Monoclinic LiMnSeTe from first principles

This crystal was derived from LiFeSeTe (R3m; itself made from MnTe by substitution) by replacing Fe by Mn.

Structure relaxed by PBEsol in the program VASP. Relaxed separately: the machine-learned potential MACE-MPA-0.

Computing times, on virtual CPUs of a shared server
Method | k-points | One run
PBEsol (VASP) | 11×5×5 | 3.5 min on 6 CPUs
MACE-MPA-0 | n/a | under 1 s on 1 CPU
One run is the wall time to compute the 8-atom cell from scratch, at fixed geometry with those k-points, plus any analysis of its bands, orbitals and charges, which differs between methods.

The density of states is a broadened average over interpolated bands, and can be 20% or more from the value at the Fermi level itself. The formation energy's elemental references include antiferromagnetic fcc Mn. Bulk LiMnSeTe was computed with one antiparallel order, which can lower its symmetry. At its relaxed geometry under PBEsol, the parallel order ends about 150 meV per magnetic atom higher, and no other order was tried.

{"space_group": "Cm (No. 8)", "abc_angstrom": [7.764, 3.309, 8.127], "angles": [90, 112.74, 90], "sites": [["Li", "2a", 0.9898, 0, 0.0381], ["Mn", "2a", 0.4921, 0, 0.4937], ["Se", "2a", 0.1431, 0, 0.374], ["Te", "2a", 0.6251, 0, 0.8442]]}

Property | Method and value
Formation energy (eV/atom) | PBEsol gives −0.415, MACE-MPA-0 gives −0.513
Volume per atom (Å³) | PBEsol gives 24.07, MACE-MPA-0 gives 26.29
Density of states within 0.4 eV of E_F (states/eV per atom) | PBEsol gives 0.26

It has no band gap in PBEsol, and the states at the Fermi level are mainly Te p and Mn d.

At 0 K, MACE-MPA-0 finds almost no stiffness against one strain.